Relaxed structures: Cs2MgCl4

Films of Cs2MgCl4 with (100) faces were cut to different thicknesses. Each has the bulk's composition, and bare surfaces. Indices refer to the conventional cell of the ordered crystal (I4/mmm). The in-plane lattice was held at the bulk's, and all atoms relaxed.

Cs2MgCl4 (I4/mmm), relaxed in LDA (SIESTA):
{"group": "I4/mmm", "cell": {"a": 4.973, "c": 16.41}, "sites": [["Cl", "4c", 0, 0.5, 0], ["Cl", "4e", 0, 0, 0.151], ["Cs", "4e", 0, 0, 0.356], ["Mg", "2a", 0, 0, 0]]}

The (100) surface of Cs2MgCl4 (I4/mmm), 5.1 Å film, relaxed in HSE06 (VASP):
14
Lattice="17.0052 0 0 0 5.1253 0 0 0 15.5251" pbc="T T F"
Cl 0 0 5.781
Cs 2.59 2.563 6.333
Cs 14.415 2.563 6.333
Cl 6.111 2.563 6.921
Cl 10.894 2.563 6.921
Cl 8.503 0 6.995
Mg 8.503 2.563 7.338
Mg 0 0 8.188
Cl 0 2.563 8.53
Cl 2.391 0 8.604
Cl 14.614 0 8.604
Cs 5.913 0 9.193
Cs 11.092 0 9.193
Cl 8.503 2.563 9.745

The (100) surface of Cs2MgCl4 (I4/mmm), 5.1 Å film, relaxed in PBEsol (VASP):
14
Lattice="16.7133 0 0 0 5.0499 0 0 0 15.5251" pbc="T T F"
Cl 0 0 5.8
Cs 2.527 2.525 6.353
Cs 14.186 2.525 6.353
Cl 5.961 2.525 6.938
Cl 10.752 2.525 6.938
Cl 8.357 0 6.957
Mg 8.357 2.525 7.321
Mg 0 0 8.205
Cl 2.395 0 8.587
Cl 14.318 0 8.587
Cl 0 2.525 8.568
Cs 5.829 0 9.172
Cs 10.884 0 9.172
Cl 8.357 2.525 9.726

The (100) surface of Cs2MgCl4 (I4/mmm), 5.1 Å film, relaxed in r2SCAN (VASP):
14
Lattice="16.944 0 0 0 5.0918 0 0 0 15.5251" pbc="T T F"
Cl 0 0 5.81
Cs 2.582 2.546 6.324
Cs 14.362 2.546 6.324
Cl 6.074 2.546 6.903
Cl 10.87 2.546 6.903
Cl 8.472 0 6.967
Mg 8.472 2.546 7.306
Mg 0 0 8.219
Cl 2.398 0 8.622
Cl 14.546 0 8.622
Cl 0 2.546 8.558
Cs 5.89 0 9.201
Cs 11.054 0 9.201
Cl 8.472 2.546 9.715

The (100) surface of Cs2MgCl4 (I4/mmm), 5.1 Å film, relaxed in LDA (SIESTA):
14
Lattice="16.4093 0 0 0 4.9727 0 0 0 15.5251" pbc="T T F"
Cl 0 0 5.934
Cs 2.437 2.486 6.447
Cs 13.972 2.486 6.447
Cl 8.205 0 6.796
Cl 5.79 2.486 6.892
Cl 10.62 2.486 6.892
Mg 8.205 2.486 7.182
Mg 0 0 8.343
Cl 2.415 0 8.633
Cl 13.994 0 8.633
Cl 0 2.486 8.729
Cs 5.768 0 9.078
Cs 10.642 0 9.078
Cl 8.205 2.486 9.591

The (100) surface of Cs2MgCl4 (I4/mmm), 7.6 Å film, relaxed in HSE06 (VASP):
21
Lattice="17.0052 0 0 0 5.1253 0 0 0 18.0503" pbc="T T F"
Cl 8.503 0 6.335
Cl 6.073 2.563 6.434
Cl 10.932 2.563 6.434
Cl 0 0 6.51
Cs 2.564 2.563 6.589
Mg 8.503 2.563 6.584
Cs 14.441 2.563 6.589
Mg 0 0 9.025
Cl 2.551 0 9.025
Cs 6.152 0 9.025
Cs 10.853 0 9.025
Cl 14.454 0 9.025
Cl 0 2.563 9.025
Cl 8.503 2.563 9.025
Cl 0 0 11.54
Cs 2.564 2.563 11.461
Mg 8.503 2.563 11.466
Cs 14.441 2.563 11.461
Cl 6.073 2.563 11.616
Cl 10.932 2.563 11.616
Cl 8.503 0 11.715

The (100) surface of Cs2MgCl4 (I4/mmm), 7.6 Å film, relaxed in PBEsol (VASP):
21
Lattice="16.7133 0 0 0 5.0499 0 0 0 18.0503" pbc="T T F"
Cl 8.357 0 6.338
Cl 0 0 6.521
Cl 5.923 2.525 6.491
Cl 10.79 2.525 6.491
Cs 2.508 2.525 6.637
Mg 8.357 2.525 6.595
Cs 14.206 2.525 6.637
Mg 0 0 9.025
Cl 2.533 0 9.025
Cs 6.055 0 9.025
Cs 10.659 0 9.025
Cl 14.181 0 9.025
Cl 0 2.525 9.025
Cl 8.357 2.525 9.025
Cs 2.508 2.525 11.414
Cs 14.206 2.525 11.414
Cl 0 0 11.529
Mg 8.357 2.525 11.455
Cl 5.923 2.525 11.559
Cl 10.79 2.525 11.559
Cl 8.357 0 11.713

The (100) surface of Cs2MgCl4 (I4/mmm), 7.6 Å film, relaxed in r2SCAN (VASP):
21
Lattice="16.944 0 0 0 5.0918 0 0 0 18.0503" pbc="T T F"
Cl 8.472 0 6.335
Cl 6.038 2.546 6.447
Cl 10.906 2.546 6.447
Cl 0 0 6.509
Cs 2.552 2.546 6.586
Mg 8.472 2.546 6.591
Cs 14.392 2.546 6.586
Mg 0 0 9.025
Cl 2.546 0 9.025
Cs 6.115 0 9.025
Cs 10.829 0 9.025
Cl 14.398 0 9.025
Cl 0 2.546 9.025
Cl 8.472 2.546 9.025
Cl 0 0 11.542
Cs 2.552 2.546 11.465
Mg 8.472 2.546 11.46
Cs 14.392 2.546 11.465
Cl 6.038 2.546 11.603
Cl 10.906 2.546 11.603
Cl 8.472 0 11.716

The (100) surface of Cs2MgCl4 (I4/mmm), 7.6 Å film, relaxed in LDA (SIESTA):
21
Lattice="16.4093 0 0 0 4.9727 0 0 0 18.0503" pbc="T T F"
Cl 8.205 0 6.341
Cl 0 0 6.541
Cl 5.764 2.486 6.573
Mg 8.205 2.486 6.598
Cl 10.645 2.486 6.573
Cs 2.446 2.486 6.694
Cs 13.964 2.486 6.694
Mg 0 0 9.025
Cl 2.518 0 9.025
Cs 5.943 0 9.025
Cs 10.466 0 9.025
Cl 13.891 0 9.025
Cl 0 2.486 9.025
Cl 8.205 2.486 9.025
Cs 2.446 2.486 11.356
Cs 13.964 2.486 11.356
Cl 0 0 11.509
Cl 5.764 2.486 11.477
Mg 8.205 2.486 11.452
Cl 10.645 2.486 11.477
Cl 8.205 0 11.71

The (100) surface of Cs2MgCl4 (I4/mmm), 10.1 Å film, relaxed in HSE06 (VASP):
28
Lattice="17.0052 0 0 0 5.1253 0 0 0 20.5754" pbc="T T F"
Cl 0 0 6.157
Cs 2.57 2.563 6.397
Cs 14.435 2.563 6.397
Cl 8.503 0 6.627
Cl 6.103 2.563 6.64
Cl 10.902 2.563 6.64
Mg 8.503 2.563 6.907
Mg 0 0 8.631
Cl 2.521 0 8.74
Cl 14.484 0 8.74
Cl 0 2.563 8.735
Cs 6.076 0 9.098
Cs 10.929 0 9.098
Cl 8.503 2.563 9.365
Cl 0 0 11.211
Cs 2.427 2.563 11.477
Cs 14.578 2.563 11.477
Cl 8.503 0 11.84
Cl 5.982 2.563 11.835
Cl 11.023 2.563 11.835
Mg 8.503 2.563 11.945
Mg 0 0 13.669
Cl 2.399 0 13.936
Cl 14.606 0 13.936
Cl 0 2.563 13.948
Cs 5.933 0 14.178
Cs 11.073 0 14.178
Cl 8.503 2.563 14.419

The (100) surface of Cs2MgCl4 (I4/mmm), 10.1 Å film, relaxed in PBEsol (VASP):
28
Lattice="16.7133 0 0 0 5.0499 0 0 0 20.5754" pbc="T T F"
Cl 0 0 6.19
Cs 2.514 2.525 6.466
Cs 14.199 2.525 6.466
Cl 8.357 0 6.638
Cl 5.951 2.525 6.711
Cl 10.763 2.525 6.711
Mg 8.357 2.525 6.927
Mg 0 0 8.655
Cl 2.509 0 8.766
Cl 14.205 0 8.766
Cl 0 2.525 8.77
Cs 5.98 0 9.122
Cs 10.734 0 9.122
Cl 8.357 2.525 9.374
Cl 0 0 11.201
Cs 2.377 2.525 11.454
Cs 14.336 2.525 11.454
Cl 8.357 0 11.805
Cl 5.848 2.525 11.81
Cl 10.865 2.525 11.81
Mg 8.357 2.525 11.921
Mg 0 0 13.648
Cl 2.406 0 13.864
Cl 14.307 0 13.864
Cl 0 2.525 13.938
Cs 5.843 0 14.11
Cs 10.871 0 14.11
Cl 8.357 2.525 14.385

The (100) surface of Cs2MgCl4 (I4/mmm), 10.1 Å film, relaxed in r2SCAN (VASP):
28
Lattice="16.944 0 0 0 5.0918 0 0 0 20.5754" pbc="T T F"
Cl 0 0 6.177
Cs 2.563 2.546 6.398
Cs 14.381 2.546 6.398
Cl 8.472 0 6.626
Cl 6.065 2.546 6.657
Cl 10.879 2.546 6.657
Mg 8.472 2.546 6.908
Mg 0 0 8.654
Cl 2.521 0 8.759
Cl 14.423 0 8.759
Cl 0 2.546 8.752
Cs 6.044 0 9.125
Cs 10.9 0 9.125
Cl 8.472 2.546 9.359
Cl 0 0 11.216
Cs 2.428 2.546 11.451
Cs 14.516 2.546 11.451
Cl 8.472 0 11.823
Cl 5.951 2.546 11.816
Cl 10.993 2.546 11.816
Mg 8.472 2.546 11.922
Mg 0 0 13.667
Cl 2.407 0 13.918
Cl 14.537 0 13.918
Cl 0 2.546 13.949
Cs 5.909 0 14.177
Cs 11.035 0 14.177
Cl 8.472 2.546 14.398

The (100) surface of Cs2MgCl4 (I4/mmm), 10.1 Å film, relaxed in LDA (SIESTA):
28
Lattice="16.4093 0 0 0 4.9727 0 0 0 20.5754" pbc="T T F"
Cl 0 0 6.251
Cl 8.205 0 6.636
Cs 2.454 2.486 6.559
Cs 13.955 2.486 6.559
Cl 5.786 2.486 6.802
Cl 10.623 2.486 6.802
Mg 8.205 2.486 6.922
Mg 0 0 8.698
Cl 2.5 0 8.816
Cl 13.91 0 8.816
Cl 0 2.486 8.827
Cs 5.873 0 9.154
Cs 10.536 0 9.154
Cl 8.205 2.486 9.367
Cl 0 0 11.208
Cs 2.331 2.486 11.421
Cs 14.078 2.486 11.421
Cl 8.205 0 11.749
Cl 5.705 2.486 11.76
Cl 10.704 2.486 11.76
Mg 8.205 2.486 11.877
Mg 0 0 13.653
Cl 2.418 0 13.773
Cl 13.991 0 13.773
Cl 0 2.486 13.94
Cs 5.751 0 14.016
Cs 10.659 0 14.016
Cl 8.205 2.486 14.324

The (100) surface of Cs2MgCl4 (I4/mmm), 12.6 Å film, relaxed in HSE06 (VASP):
35
Lattice="17.0052 0 0 0 5.1253 0 0 0 23.1005" pbc="T T F"
Cl 8.503 0 6.335
Cl 0 0 6.395
Cl 6.081 2.563 6.408
Cl 10.924 2.563 6.408
Cs 2.543 2.563 6.55
Cs 14.463 2.563 6.55
Mg 8.503 2.563 6.604
Mg 0 0 8.901
Cl 2.505 0 8.95
Cs 6.099 0 8.903
Cs 10.906 0 8.903
Cl 14.501 0 8.95
Cl 0 2.563 8.968
Cl 8.503 2.563 9.053
Cl 0 0 11.55
Cl 8.503 0 11.55
Cs 2.46 2.563 11.55
Cl 5.992 2.563 11.55
Mg 8.503 2.563 11.55
Cl 11.013 2.563 11.55
Cs 14.545 2.563 11.55
Cl 8.503 2.563 14.048
Cl 0 2.563 14.132
Mg 0 0 14.2
Cl 2.505 0 14.151
Cs 6.099 0 14.198
Cs 10.906 0 14.198
Cl 14.501 0 14.151
Mg 8.503 2.563 16.497
Cs 2.543 2.563 16.551
Cs 14.463 2.563 16.551
Cl 0 0 16.706
Cl 6.081 2.563 16.693
Cl 10.924 2.563 16.693
Cl 8.503 0 16.765

The (100) surface of Cs2MgCl4 (I4/mmm), 12.6 Å film, relaxed in PBEsol (VASP):
35
Lattice="16.7133 0 0 0 5.0499 0 0 0 23.1005" pbc="T T F"
Cl 8.357 0 6.362
Cl 0 0 6.461
Cl 5.931 2.525 6.494
Cl 10.782 2.525 6.494
Cs 2.489 2.525 6.649
Mg 8.357 2.525 6.638
Cs 14.224 2.525 6.649
Mg 0 0 8.95
Cs 6.004 0 8.942
Cs 10.71 0 8.942
Cl 2.497 0 9.003
Cl 14.216 0 9.003
Cl 0 2.525 9.026
Cl 8.357 2.525 9.076
Cl 0 0 11.55
Cl 8.357 0 11.55
Cs 2.42 2.525 11.55
Cl 5.859 2.525 11.55
Mg 8.357 2.525 11.55
Cl 10.854 2.525 11.55
Cs 14.293 2.525 11.55
Cl 8.357 2.525 14.025
Cl 2.497 0 14.098
Cl 14.216 0 14.098
Cl 0 2.525 14.075
Mg 0 0 14.151
Cs 6.004 0 14.159
Cs 10.71 0 14.159
Cs 2.489 2.525 16.451
Mg 8.357 2.525 16.462
Cs 14.224 2.525 16.451
Cl 0 0 16.639
Cl 5.931 2.525 16.606
Cl 10.782 2.525 16.606
Cl 8.357 0 16.738

The (100) surface of Cs2MgCl4 (I4/mmm), 12.6 Å film, relaxed in r2SCAN (VASP):
35
Lattice="16.944 0 0 0 5.0918 0 0 0 23.1005" pbc="T T F"
Cl 8.472 0 6.345
Cl 0 0 6.418
Cl 6.046 2.546 6.425
Cl 10.898 2.546 6.425
Cs 2.538 2.546 6.561
Mg 8.472 2.546 6.616
Cs 14.406 2.546 6.561
Mg 0 0 8.923
Cs 6.064 0 8.921
Cs 10.88 0 8.921
Cl 2.507 0 8.972
Cl 14.437 0 8.972
Cl 0 2.546 8.986
Cl 8.472 2.546 9.059
Cl 0 0 11.55
Cl 8.472 0 11.55
Cs 2.46 2.546 11.55
Cl 5.961 2.546 11.55
Mg 8.472 2.546 11.55
Cl 10.983 2.546 11.55
Cs 14.484 2.546 11.55
Cl 8.472 2.546 14.042
Cl 2.507 0 14.128
Cl 14.437 0 14.128
Cl 0 2.546 14.115
Mg 0 0 14.177
Cs 6.064 0 14.18
Cs 10.88 0 14.18
Cs 2.538 2.546 16.539
Mg 8.472 2.546 16.485
Cs 14.406 2.546 16.539
Cl 0 0 16.682
Cl 6.046 2.546 16.676
Cl 10.898 2.546 16.676
Cl 8.472 0 16.756

The (100) surface of Cs2MgCl4 (I4/mmm), 12.6 Å film, relaxed in LDA (SIESTA):
35
Lattice="16.4093 0 0 0 4.9727 0 0 0 23.1005" pbc="T T F"
Cl 8.205 0 6.402
Cl 0 0 6.531
Cl 5.77 2.486 6.615
Cl 10.639 2.486 6.615
Mg 8.205 2.486 6.67
Cs 2.432 2.486 6.761
Cs 13.977 2.486 6.761
Mg 0 0 9
Cs 5.895 0 9.002
Cs 10.515 0 9.002
Cl 2.49 0 9.062
Cl 13.919 0 9.062
Cl 0 2.486 9.085
Cl 8.205 2.486 9.105
Cl 0 0 11.55
Cl 8.205 0 11.55
Cs 2.381 2.486 11.55
Cl 5.716 2.486 11.55
Mg 8.205 2.486 11.55
Cl 10.693 2.486 11.55
Cs 14.028 2.486 11.55
Cl 2.49 0 14.039
Cl 13.919 0 14.039
Cl 0 2.486 14.015
Cl 8.205 2.486 13.996
Mg 0 0 14.101
Cs 5.895 0 14.099
Cs 10.515 0 14.099
Cs 2.432 2.486 16.339
Cs 13.977 2.486 16.339
Mg 8.205 2.486 16.43
Cl 5.77 2.486 16.485
Cl 10.639 2.486 16.485
Cl 0 0 16.57
Cl 8.205 0 16.698
